Relaxed structures from a DFT study of interstitial Cr in GaN (P63mc)

They can include metastable forms and reference structures, such as a clean host or a free molecule. Learned potentials proposed many of the starting structures, and made any amorphous part.

A periodic cell (CrGa36N36, charge +4, atomic moments summing to 1.8 μB), relaxed in r2SCAN:
73
Lattice="9.5516 0 0 4.7758 8.2719 0 0 0 10.3689" pbc="T T T"
Ga 6.307 1.869 0.02
Ga 4.759 4.594 0.042
Ga 7.927 4.606 0.016
Ga 11.139 4.605 0.007
Ga 9.527 7.379 0.01
Ga 3.159 1.848 0.058
Cr 5.04 8.108 0.994
N 9.582 1.727 1.915
N 11.158 4.599 1.95
N 12.884 7.426 1.864
N 6.356 1.847 1.961
N 3.197 1.855 1.991
N 4.777 4.581 1.983
N 7.957 4.587 1.957
N 6.319 7.44 2.045
N 9.548 7.37 1.955
Ga 4.779 0.938 2.632
Ga 3.184 3.679 2.639
Ga 6.365 3.668 2.629
Ga 9.565 3.695 2.598
Ga 7.992 6.408 2.616
Ga 11.117 6.419 2.593
Ga 7.894 0.984 2.674
Ga 1.697 1.031 2.797
Ga 4.729 6.286 2.776
N 9.559 3.674 4.523
N 11.165 6.451 4.515
N 4.767 0.946 4.563
N 7.95 0.94 4.581
N 3.188 3.686 4.575
N 6.355 3.683 4.561
N 7.948 6.449 4.558
N 1.594 0.938 4.682
N 4.779 6.447 4.655
Ga 7.953 4.581 5.15
Ga 9.567 7.385 5.147
Ga 6.346 1.859 5.221
Ga 9.526 1.869 5.221
Ga 4.776 4.568 5.24
Ga 11.149 4.603 5.177
Ga 12.71 7.385 5.215
Ga 3.211 1.87 5.256
Ga 6.388 7.362 5.258
N 7.942 4.562 7.089
N 11.136 4.6 7.124
N 9.567 7.383 7.086
N 3.166 1.851 7.204
N 6.334 1.853 7.168
N 9.51 1.863 7.171
N 4.755 4.593 7.187
N 12.7 7.378 7.167
N 6.37 7.347 7.314
Ga 1.55 1.004 7.73
Ga 9.54 3.713 7.743
Ga 4.683 6.41 7.721
Ga 8.085 6.358 7.654
Ga 11.105 6.426 7.732
Ga 4.76 0.922 7.798
Ga 7.917 0.95 7.77
Ga 3.158 3.688 7.814
Ga 6.358 3.682 7.795
N 8.074 6.366 9.638
Ga 6.5 7.259 9.558
N 6.346 3.704 9.749
N 9.534 3.767 9.699
N 11.063 6.412 9.693
N 4.726 0.926 9.751
N 7.932 0.941 9.755
N 3.163 3.68 9.764
N 4.755 6.507 9.838
N 1.468 0.874 9.866
Ga 12.549 7.345 10.212
Ga 9.447 2.029 10.277

A periodic cell (CrGa36N36, charge +4, atomic moments summing to 3.5 μB), relaxed in r2SCAN:
73
Lattice="9.5516 0 0 4.7758 8.2719 0 0 0 10.3689" pbc="T T T"
Ga 3.206 1.848 0.026
Ga 6.362 1.846 0.026
Ga 4.782 4.584 0.026
Ga 7.953 4.589 0.006
Ga 11.162 4.59 0.005
Ga 9.558 7.367 0.003
Cr 4.775 8.266 0.894
N 9.557 1.762 1.898
N 7.954 4.588 1.945
N 11.153 4.587 1.945
N 6.307 7.391 1.897
N 9.553 7.359 1.945
N 12.8 7.388 1.894
N 3.203 1.846 1.964
N 6.354 1.846 1.964
N 4.778 4.575 1.964
Ga 4.777 0.926 2.616
Ga 3.194 3.669 2.616
Ga 6.36 3.668 2.617
Ga 9.554 3.687 2.59
Ga 7.974 6.424 2.589
Ga 11.128 6.422 2.592
Ga 1.687 0.971 2.693
Ga 7.869 0.97 2.694
Ga 4.777 6.325 2.695
N 9.56 3.661 4.522
N 7.952 6.446 4.521
N 11.166 6.445 4.523
N 1.604 0.925 4.593
N 4.785 0.934 4.556
N 7.966 0.924 4.594
N 3.203 3.674 4.557
N 6.365 3.673 4.559
N 4.784 6.435 4.595
Ga 6.37 1.849 5.23
Ga 9.564 1.847 5.217
Ga 3.209 1.852 5.228
Ga 4.787 4.591 5.23
Ga 7.965 4.598 5.152
Ga 11.165 4.598 5.153
Ga 6.383 7.357 5.217
Ga 9.565 7.369 5.153
Ga 12.742 7.356 5.218
N 7.951 4.586 7.089
N 11.154 4.586 7.091
N 9.552 7.361 7.091
N 3.182 1.834 7.176
N 6.375 1.833 7.179
N 9.554 1.84 7.172
N 4.778 4.601 7.178
N 6.374 7.348 7.173
N 12.732 7.347 7.175
Ga 9.549 3.707 7.703
Ga 7.989 6.409 7.702
Ga 11.106 6.407 7.701
Ga 1.588 0.913 7.783
Ga 4.772 0.905 7.788
Ga 7.962 0.912 7.784
Ga 3.174 3.672 7.789
Ga 6.369 3.672 7.791
Ga 4.773 6.434 7.784
N 4.782 0.915 9.738
N 3.185 3.68 9.738
N 6.376 3.679 9.74
N 9.555 3.799 9.653
N 8.069 6.37 9.653
N 11.045 6.373 9.653
N 1.547 0.89 9.81
N 8.02 0.887 9.811
N 4.78 6.501 9.813
Ga 9.56 2.075 10.206
Ga 6.581 7.239 10.205
Ga 12.535 7.236 10.201

A periodic cell (CrGa36N36, charge +2, atomic moments summing to 3.5 μB), relaxed in r2SCAN:
73
Lattice="9.5516 0 0 4.7758 8.2719 0 0 0 10.3689" pbc="T T T"
Ga 3.174 1.825 0.023
Ga 6.349 1.838 0.007
Ga 4.77 4.556 0.002
Ga 7.953 4.592 0.005
Ga 11.162 4.6 0.004
Ga 9.564 7.363 0.003
Cr 0.05 0.033 1.032
N 9.546 1.885 1.946
N 7.962 4.6 1.946
N 11.165 4.613 1.949
N 6.383 7.333 1.939
N 9.575 7.361 1.948
N 12.805 7.39 1.926
N 3.201 1.845 1.965
N 6.35 1.85 1.954
N 4.779 4.567 1.951
Ga 4.778 0.925 2.614
Ga 3.19 3.673 2.612
Ga 6.374 3.677 2.602
Ga 9.562 3.724 2.61
Ga 7.996 6.424 2.603
Ga 11.16 6.444 2.594
Ga 1.681 0.977 2.699
Ga 7.883 1.003 2.69
Ga 4.803 6.319 2.689
N 6.373 3.677 4.543
N 9.564 3.685 4.547
N 7.97 6.442 4.54
N 11.168 6.448 4.528
N 1.597 0.923 4.596
N 4.778 0.931 4.555
N 7.964 0.934 4.592
N 3.195 3.669 4.553
N 4.79 6.424 4.592
Ga 3.197 1.844 5.227
Ga 6.355 1.853 5.211
Ga 9.56 1.858 5.21
Ga 4.783 4.57 5.208
Ga 7.959 4.597 5.165
Ga 11.164 4.604 5.165
Ga 6.387 7.35 5.207
Ga 9.567 7.365 5.164
Ga 12.745 7.358 5.198
N 4.771 4.569 7.149
N 7.946 4.585 7.107
N 11.154 4.591 7.108
N 12.735 7.347 7.149
N 9.555 7.356 7.108
N 3.165 1.821 7.178
N 6.354 1.834 7.155
N 9.548 1.843 7.166
N 6.37 7.341 7.162
Ga 9.552 3.71 7.71
Ga 4.771 6.405 7.742
Ga 7.988 6.413 7.711
Ga 11.124 6.419 7.718
Ga 1.573 0.904 7.792
Ga 4.768 0.908 7.782
Ga 7.946 0.919 7.753
Ga 3.174 3.666 7.782
Ga 6.368 3.67 7.778
N 4.762 0.913 9.737
N 7.961 0.916 9.739
N 3.17 3.655 9.737
N 6.377 3.671 9.734
N 9.557 3.787 9.665
N 4.777 6.399 9.714
N 8.052 6.384 9.667
N 11.09 6.401 9.677
N 1.527 0.879 9.823
Ga 9.505 2.046 10.222
Ga 6.505 7.2 10.21
Ga 12.627 7.268 10.199

A periodic cell (CrGa36N36, atomic moments summing to 3.4 μB), relaxed in r2SCAN:
73
Lattice="9.5516 0 0 4.7758 8.2719 0 0 0 10.3689" pbc="T T T"
Cr 0.012 0.004 1.494
N 3.213 1.851 1.945
N 6.346 1.851 1.946
N 9.546 1.945 1.929
N 4.78 4.565 1.947
N 7.963 4.593 1.941
N 11.148 4.591 1.94
N 6.464 7.285 1.925
N 12.644 7.296 1.924
N 9.554 7.353 1.938
Ga 4.78 0.911 2.582
Ga 3.183 3.678 2.582
Ga 6.378 3.678 2.584
Ga 9.554 3.716 2.59
Ga 8 6.409 2.591
Ga 11.11 6.41 2.588
Ga 1.709 0.98 2.713
Ga 7.852 0.978 2.714
Ga 4.779 6.307 2.715
N 4.783 0.921 4.531
N 3.192 3.679 4.531
N 6.373 3.678 4.533
N 9.557 3.683 4.539
N 7.97 6.432 4.539
N 11.146 6.433 4.536
N 1.624 0.934 4.616
N 7.939 0.935 4.618
N 4.781 6.406 4.617
Ga 3.221 1.857 5.207
Ga 6.344 1.857 5.21
Ga 9.557 1.851 5.187
Ga 4.782 4.563 5.21
Ga 7.961 4.595 5.176
Ga 11.154 4.595 5.174
Ga 6.384 7.348 5.188
Ga 12.731 7.348 5.189
Ga 9.558 7.36 5.174
N 3.205 1.848 7.136
N 6.351 1.847 7.141
N 9.552 1.843 7.127
N 4.778 4.572 7.139
N 7.955 4.589 7.119
N 11.153 4.588 7.118
N 6.375 7.347 7.127
N 12.729 7.346 7.128
N 9.553 7.36 7.117
Ga 1.606 0.924 7.728
Ga 7.95 0.923 7.733
Ga 9.553 3.686 7.746
Ga 4.777 6.418 7.732
Ga 7.972 6.426 7.745
Ga 11.133 6.425 7.745
Ga 4.777 0.917 7.788
Ga 3.186 3.675 7.788
Ga 6.37 3.675 7.79
N 1.627 0.939 9.664
N 4.783 0.919 9.735
N 7.941 0.934 9.671
N 3.189 3.68 9.736
N 6.374 3.679 9.737
N 9.556 3.714 9.689
N 4.78 6.407 9.67
N 7.997 6.416 9.686
N 11.115 6.415 9.687
Ga 9.561 1.892 10.255
Ga 6.422 7.332 10.252
Ga 12.692 7.326 10.253
Ga 3.189 1.839 10.357
Ga 6.377 1.838 10.36
Ga 4.782 4.602 10.36
Ga 7.965 4.597 10.362
Ga 11.15 4.596 10.36
Ga 9.556 7.355 10.359

A periodic cell (CrGa36N36, charge +6), relaxed in r2SCAN:
73
Lattice="9.5516 0 0 4.7758 8.2719 0 0 0 10.3689" pbc="T T T"
Ga 3.214 1.85 0.022
Ga 6.347 1.852 0.022
Ga 4.781 4.561 0.022
Ga 7.948 4.588 0.012
Ga 11.164 4.589 0.007
Ga 9.555 7.368 0.007
Cr 9.557 0.021 1.253
N 9.557 1.644 1.919
N 12.902 7.444 1.908
N 6.201 7.46 1.914
N 3.212 1.851 1.964
N 6.34 1.854 1.963
N 4.779 4.558 1.965
N 7.948 4.587 1.958
N 11.161 4.583 1.956
N 9.551 7.367 1.956
Ga 4.777 0.923 2.646
Ga 3.192 3.67 2.646
Ga 6.365 3.671 2.647
Ga 9.553 3.768 2.635
Ga 8.03 6.39 2.63
Ga 11.069 6.388 2.631
Ga 1.788 1.021 2.814
Ga 7.764 1.017 2.808
Ga 4.77 6.215 2.801
N 9.556 3.658 4.539
N 7.946 6.443 4.536
N 11.163 6.442 4.535
N 4.781 0.928 4.573
N 3.196 3.669 4.573
N 6.364 3.669 4.574
N 4.78 6.423 4.648
N 1.599 0.919 4.656
N 7.96 0.92 4.651
Ga 7.946 4.585 5.185
Ga 11.165 4.585 5.186
Ga 9.556 7.37 5.187
Ga 3.228 1.858 5.266
Ga 6.334 1.859 5.267
Ga 9.554 1.86 5.254
Ga 4.781 4.546 5.263
Ga 6.387 7.337 5.255
Ga 12.723 7.339 5.25
N 7.948 4.587 7.119
N 11.155 4.588 7.119
N 9.551 7.363 7.122
N 3.189 1.839 7.2
N 6.361 1.84 7.203
N 9.55 1.851 7.208
N 4.776 4.581 7.197
N 6.377 7.339 7.208
N 12.725 7.342 7.2
Ga 1.604 0.921 7.721
Ga 7.947 0.919 7.728
Ga 9.551 3.735 7.718
Ga 4.772 6.412 7.728
Ga 8.009 6.402 7.722
Ga 11.099 6.406 7.723
Ga 4.776 0.908 7.81
Ga 3.176 3.678 7.809
Ga 6.376 3.679 7.809
N 9.555 3.772 9.701
N 8.039 6.389 9.702
N 11.076 6.394 9.701
N 1.569 0.903 9.799
N 4.781 0.913 9.759
N 7.997 0.901 9.805
N 3.182 3.677 9.758
N 6.38 3.677 9.759
N 4.778 6.46 9.797
Ga 9.558 1.978 10.003
Ga 6.484 7.28 10.019
Ga 12.624 7.281 10.049

A periodic cell (CrGa36N36, charge +6, atomic moments summing to 1.8 μB), relaxed in r2SCAN:
73
Lattice="9.5516 0 0 4.7758 8.2719 0 0 0 10.3689" pbc="T T T"
Ga 4.783 4.511 0.034
Ga 7.956 4.56 0.025
Ga 11.16 4.56 0.02
Ga 9.561 7.338 0.017
Ga 3.194 1.807 0.068
Ga 6.372 1.806 0.066
Cr 9.556 0.368 1.076
N 6.214 7.47 1.899
N 12.882 7.457 1.898
N 3.203 1.842 2.002
N 6.349 1.842 2.001
N 9.555 1.752 2.012
N 4.778 4.577 1.976
N 7.944 4.587 1.968
N 11.159 4.582 1.967
N 9.551 7.361 1.961
Ga 3.202 3.671 2.643
Ga 6.351 3.671 2.642
Ga 7.995 6.417 2.604
Ga 11.104 6.412 2.607
Ga 4.776 0.912 2.651
Ga 9.551 3.776 2.656
Ga 4.774 6.33 2.706
Ga 1.812 0.914 2.83
Ga 7.736 0.905 2.83
N 7.942 6.446 4.527
N 11.165 6.444 4.529
N 4.781 0.915 4.588
N 3.199 3.653 4.575
N 6.361 3.651 4.576
N 9.555 3.658 4.58
N 4.781 6.407 4.608
N 1.595 0.909 4.688
N 7.968 0.906 4.688
Ga 4.785 4.563 5.247
Ga 7.937 4.602 5.171
Ga 11.184 4.602 5.172
Ga 9.562 7.354 5.196
Ga 3.228 1.849 5.274
Ga 6.343 1.846 5.274
Ga 9.557 1.85 5.279
Ga 6.37 7.31 5.252
Ga 12.745 7.307 5.25
N 7.92 4.593 7.1
N 11.181 4.588 7.103
N 9.552 7.329 7.138
N 3.188 1.804 7.214
N 6.364 1.804 7.216
N 4.777 4.541 7.182
N 6.363 7.298 7.193
N 12.74 7.295 7.192
N 9.55 1.838 7.325
Ga 1.643 0.835 7.743
Ga 7.903 0.831 7.744
Ga 9.547 3.816 7.674
Ga 4.77 0.876 7.836
Ga 3.174 3.643 7.825
Ga 6.364 3.643 7.826
Ga 4.772 6.358 7.792
Ga 7.978 6.396 7.769
Ga 11.116 6.392 7.767
Ga 9.555 2 9.553
N 9.554 3.81 9.651
N 8.02 6.374 9.719
N 11.097 6.376 9.719
N 4.781 0.891 9.778
N 3.169 3.62 9.767
N 6.393 3.62 9.767
N 4.783 6.367 9.761
N 1.495 0.841 9.902
N 8.068 0.837 9.901
Ga 6.455 7.173 10.25
Ga 12.662 7.17 10.253

A periodic cell (CrGa36N36, charge +1, atomic moments summing to 4.2 μB), relaxed in r2SCAN:
73
Lattice="9.5516 0 0 4.7758 8.2719 0 0 0 10.3689" pbc="T T T"
Ga 7.96 4.595 -0.001
Cr 0.014 0.01 1.274
N 3.21 1.849 1.943
N 6.343 1.85 1.942
N 4.778 4.561 1.942
N 7.962 4.592 1.945
N 11.148 4.591 1.944
N 9.553 7.352 1.943
N 9.545 1.914 1.972
N 6.43 7.301 1.973
N 12.679 7.311 1.972
Ga 4.778 0.912 2.591
Ga 3.183 3.675 2.591
Ga 6.374 3.676 2.591
Ga 9.553 3.715 2.607
Ga 7.996 6.41 2.607
Ga 11.112 6.411 2.605
Ga 1.7 0.977 2.688
Ga 7.854 0.977 2.686
Ga 4.777 6.308 2.686
N 4.782 0.922 4.537
N 3.192 3.677 4.537
N 6.373 3.677 4.537
N 9.558 3.683 4.549
N 7.971 6.433 4.549
N 11.146 6.433 4.547
N 1.609 0.926 4.59
N 7.956 0.926 4.588
N 4.782 6.423 4.59
Ga 3.211 1.851 5.203
Ga 6.355 1.851 5.202
Ga 9.557 1.852 5.191
Ga 4.783 4.574 5.204
Ga 7.961 4.595 5.179
Ga 11.155 4.595 5.179
Ga 6.384 7.348 5.192
Ga 12.731 7.348 5.191
Ga 9.558 7.36 5.179
N 3.195 1.841 7.139
N 6.36 1.842 7.139
N 9.553 1.841 7.137
N 4.778 4.582 7.141
N 7.955 4.589 7.121
N 11.153 4.59 7.122
N 6.374 7.347 7.138
N 12.733 7.348 7.137
N 9.554 7.358 7.121
Ga 1.601 0.921 7.744
Ga 7.954 0.921 7.745
Ga 9.553 3.692 7.735
Ga 4.777 6.424 7.747
Ga 7.977 6.423 7.735
Ga 11.132 6.424 7.738
Ga 4.778 0.916 7.778
Ga 3.185 3.674 7.779
Ga 6.371 3.675 7.778
N 1.61 0.928 9.701
N 4.782 0.917 9.729
N 7.955 0.928 9.704
N 3.187 3.68 9.729
N 6.377 3.68 9.729
N 9.557 3.737 9.686
N 4.782 6.424 9.706
N 8.015 6.406 9.686
N 11.105 6.409 9.689
Ga 9.558 1.952 10.245
Ga 6.47 7.3 10.245
Ga 12.65 7.303 10.251
Ga 3.195 1.843 10.36
Ga 6.368 1.843 10.36
Ga 4.782 4.591 10.36
Ga 11.154 4.596 10.367
Ga 9.558 7.359 10.366

A periodic cell (CrGa36N36, charge +3, atomic moments summing to 2.7 μB), relaxed in r2SCAN:
73
Lattice="9.5516 0 0 4.7758 8.2719 0 0 0 10.3689" pbc="T T T"
Ga 3.194 1.858 0.032
Ga 6.349 1.857 0.031
Ga 4.771 4.59 0.032
Ga 7.941 4.597 0.012
Ga 11.151 4.598 0.009
Ga 9.546 7.377 0.009
Cr 9.542 0.003 0.918
N 9.548 1.77 1.907
N 6.296 7.401 1.907
N 12.791 7.396 1.904
N 3.193 1.854 1.972
N 6.345 1.854 1.971
N 4.769 4.582 1.972
N 7.944 4.598 1.952
N 11.144 4.596 1.951
N 9.542 7.369 1.952
Ga 4.769 0.936 2.631
Ga 3.184 3.677 2.632
Ga 6.353 3.677 2.633
Ga 9.543 3.701 2.603
Ga 7.965 6.431 2.603
Ga 11.116 6.429 2.604
Ga 1.679 0.98 2.709
Ga 7.858 0.98 2.709
Ga 4.769 6.33 2.711
N 9.547 3.67 4.532
N 7.94 6.452 4.532
N 11.152 6.452 4.532
N 1.59 0.931 4.606
N 4.772 0.941 4.567
N 7.953 0.931 4.606
N 3.19 3.68 4.568
N 6.354 3.681 4.569
N 4.771 6.44 4.606
Ga 3.193 1.856 5.236
Ga 6.35 1.856 5.237
Ga 9.547 1.854 5.224
Ga 4.772 4.589 5.238
Ga 7.945 4.601 5.16
Ga 11.149 4.599 5.16
Ga 6.367 7.361 5.225
Ga 9.546 7.376 5.16
Ga 12.726 7.36 5.225
N 7.94 4.596 7.103
N 11.144 4.594 7.103
N 9.541 7.371 7.102
N 3.171 1.842 7.188
N 6.363 1.841 7.19
N 9.543 1.849 7.185
N 4.767 4.606 7.19
N 6.363 7.356 7.185
N 12.721 7.355 7.187
Ga 9.541 3.723 7.703
Ga 7.985 6.419 7.703
Ga 11.098 6.419 7.702
Ga 1.583 0.925 7.78
Ga 4.767 0.918 7.789
Ga 7.953 0.924 7.78
Ga 3.169 3.686 7.788
Ga 6.364 3.685 7.79
Ga 4.768 6.441 7.78
N 4.772 0.924 9.747
N 3.176 3.689 9.746
N 6.366 3.688 9.748
N 9.544 3.804 9.664
N 8.056 6.381 9.664
N 11.037 6.384 9.662
N 1.539 0.9 9.817
N 8.007 0.897 9.819
N 4.769 6.506 9.82
Ga 9.549 2.076 10.205
Ga 12.531 7.248 10.199
Ga 6.562 7.25 10.202

A periodic cell (CrGa36N36, charge +5, atomic moments summing to 1 μB), relaxed in r2SCAN:
73
Lattice="9.5516 0 0 4.7758 8.2719 0 0 0 10.3689" pbc="T T T"
Ga 4.781 4.518 0.023
Ga 7.955 4.569 0.015
Ga 11.158 4.568 0.011
Ga 9.559 7.349 0.011
Ga 3.191 1.82 0.058
Ga 6.371 1.821 0.056
Cr 9.558 0.394 1.058
N 6.216 7.486 1.892
N 12.886 7.475 1.888
N 9.555 1.77 2.01
N 3.204 1.855 1.996
N 6.35 1.856 1.993
N 4.778 4.591 1.967
N 7.945 4.602 1.96
N 11.16 4.596 1.959
N 9.552 7.375 1.956
Ga 3.203 3.687 2.643
Ga 6.352 3.687 2.642
Ga 7.996 6.429 2.603
Ga 11.104 6.426 2.605
Ga 4.777 0.927 2.653
Ga 9.55 3.792 2.652
Ga 4.776 6.345 2.699
Ga 1.81 0.928 2.825
Ga 7.74 0.922 2.823
N 7.945 6.459 4.522
N 11.163 6.457 4.522
N 4.78 0.926 4.585
N 3.196 3.665 4.57
N 6.363 3.666 4.57
N 9.554 3.675 4.572
N 4.78 6.419 4.599
N 1.592 0.921 4.682
N 7.965 0.92 4.681
Ga 4.779 4.567 5.233
Ga 7.928 4.609 5.162
Ga 11.181 4.608 5.164
Ga 6.367 7.317 5.241
Ga 12.744 7.316 5.24
Ga 9.556 7.364 5.193
Ga 3.225 1.863 5.266
Ga 6.335 1.864 5.266
Ga 9.554 1.868 5.266
N 7.918 4.607 7.097
N 11.182 4.603 7.098
N 9.552 7.345 7.137
N 3.188 1.82 7.21
N 6.361 1.823 7.212
N 4.775 4.552 7.174
N 6.364 7.308 7.186
N 12.741 7.309 7.186
N 9.551 1.852 7.321
Ga 1.651 0.845 7.719
Ga 7.9 0.846 7.72
Ga 9.549 3.845 7.656
Ga 4.776 0.893 7.825
Ga 3.18 3.667 7.809
Ga 6.37 3.668 7.809
Ga 4.777 6.37 7.775
Ga 7.986 6.412 7.756
Ga 11.119 6.411 7.755
Ga 9.556 2.009 9.51
N 9.554 3.819 9.643
N 8.02 6.386 9.716
N 11.098 6.389 9.716
N 4.781 0.903 9.776
N 3.167 3.631 9.76
N 6.395 3.634 9.761
N 4.784 6.376 9.751
N 1.489 0.852 9.901
N 8.073 0.851 9.898
Ga 6.453 7.182 10.243
Ga 12.665 7.182 10.244

A periodic cell (CrGa36N36, charge +5, atomic moments summing to 4.3 μB), relaxed in r2SCAN:
73
Lattice="9.5516 0 0 4.7758 8.2719 0 0 0 10.3689" pbc="T T T"
Ga 3.19 1.855 0.034
Ga 6.35 1.854 0.033
Ga 4.77 4.596 0.035
Ga 7.943 4.598 0.011
Ga 11.149 4.6 0.008
Ga 9.546 7.372 0.008
Cr 9.543 0.002 0.894
N 9.548 1.769 1.907
N 6.297 7.399 1.906
N 12.79 7.395 1.903
N 3.193 1.853 1.976
N 6.344 1.854 1.974
N 4.769 4.582 1.977
N 7.944 4.596 1.953
N 11.143 4.596 1.952
N 9.542 7.369 1.951
Ga 4.769 0.932 2.621
Ga 3.184 3.675 2.623
Ga 6.354 3.675 2.623
Ga 9.546 3.692 2.593
Ga 7.96 6.433 2.594
Ga 11.122 6.43 2.595
Ga 1.674 0.975 2.701
Ga 7.865 0.975 2.699
Ga 4.768 6.335 2.704
N 9.548 3.668 4.529
N 7.941 6.453 4.53
N 11.154 6.453 4.53
N 1.592 0.93 4.604
N 4.772 0.943 4.566
N 7.954 0.931 4.602
N 3.192 3.68 4.568
N 6.353 3.68 4.569
N 4.772 6.441 4.606
Ga 3.194 1.853 5.238
Ga 6.359 1.852 5.238
Ga 9.551 1.852 5.225
Ga 4.776 4.596 5.241
Ga 7.955 4.603 5.157
Ga 11.151 4.604 5.158
Ga 6.37 7.362 5.227
Ga 9.552 7.37 5.156
Ga 12.73 7.362 5.226
N 7.939 4.597 7.096
N 11.143 4.597 7.098
N 9.54 7.374 7.096
N 3.17 1.844 7.189
N 6.363 1.843 7.189
N 9.543 1.85 7.181
N 4.766 4.611 7.193
N 6.362 7.358 7.183
N 12.722 7.358 7.183
Ga 9.54 3.717 7.709
Ga 7.978 6.42 7.708
Ga 11.099 6.42 7.707
Ga 1.577 0.921 7.794
Ga 4.763 0.915 7.796
Ga 7.954 0.921 7.793
Ga 3.165 3.682 7.798
Ga 6.361 3.682 7.799
Ga 4.764 6.445 7.796
N 4.769 0.926 9.749
N 3.174 3.69 9.75
N 9.543 3.809 9.659
N 8.06 6.379 9.658
N 11.033 6.384 9.658
N 1.533 0.898 9.822
N 8.006 0.898 9.82
N 6.363 3.69 9.751
N 4.768 6.512 9.825
Ga 9.546 2.086 10.217
Ga 6.572 7.245 10.215
Ga 12.52 7.247 10.213

A periodic cell (CrGa36N36, atomic moments summing to 3.3 μB), relaxed in r2SCAN:
73
Lattice="9.5516 0 0 4.7758 8.2719 0 0 0 10.3689" pbc="T T T"
Ga 6.351 1.84 0.008
Ga 3.181 1.86 0.003
Ga 9.544 1.854 0.017
Ga 11.143 4.61 0.003
Ga 9.502 7.344 0.045
Ga 12.709 7.367 0.008
Cr 6.71 5.714 1.529
N 7.954 4.213 1.762
N 6.06 7.553 1.789
N 4.763 4.609 1.939
N 6.333 1.792 1.951
N 3.175 1.853 1.954
N 9.555 1.854 1.957
N 11.132 4.611 1.954
N 9.621 7.414 2
N 12.667 7.376 1.951
Ga 4.766 0.948 2.618
Ga 7.958 0.939 2.572
Ga 1.571 0.951 2.58
Ga 6.357 3.558 2.646
Ga 3.17 3.69 2.576
Ga 9.546 3.67 2.575
Ga 11.148 6.441 2.617
Ga 4.659 6.515 2.645
Ga 8.179 6.584 2.919
N 1.604 0.943 4.539
N 7.963 0.942 4.53
N 3.188 3.699 4.527
N 9.557 3.71 4.536
N 4.789 0.951 4.569
N 6.382 3.692 4.571
N 4.779 6.47 4.57
N 11.16 6.461 4.568
N 8.045 6.512 4.797
Ga 3.194 1.866 5.184
Ga 6.383 1.852 5.202
Ga 9.553 1.862 5.154
Ga 4.775 4.616 5.163
Ga 7.975 4.615 5.21
Ga 11.154 4.621 5.181
Ga 6.369 7.394 5.216
Ga 12.738 7.39 5.205
Ga 9.639 7.426 5.306
N 6.359 1.834 7.138
N 9.535 1.849 7.099
N 3.19 1.857 7.129
N 4.761 4.607 7.105
N 11.147 4.621 7.126
N 12.712 7.376 7.142
N 7.954 4.598 7.155
N 6.348 7.379 7.16
N 9.567 7.382 7.224
Ga 1.583 0.965 7.736
Ga 6.342 3.675 7.733
Ga 9.569 3.677 7.73
Ga 4.746 6.441 7.741
Ga 4.769 0.943 7.822
Ga 7.955 0.936 7.784
Ga 3.176 3.692 7.764
Ga 7.95 6.449 7.774
Ga 11.144 6.444 7.82
N 7.953 0.935 9.734
N 1.586 1.007 9.666
N 6.324 3.646 9.66
N 3.174 3.69 9.715
N 9.61 3.655 9.659
N 4.713 6.445 9.669
N 7.915 6.427 9.74
N 4.756 0.915 9.762
N 11.112 6.447 9.761
Ga 7.998 4.47 10.21
Ga 6.268 7.475 10.225
Ga 4.756 4.605 10.318
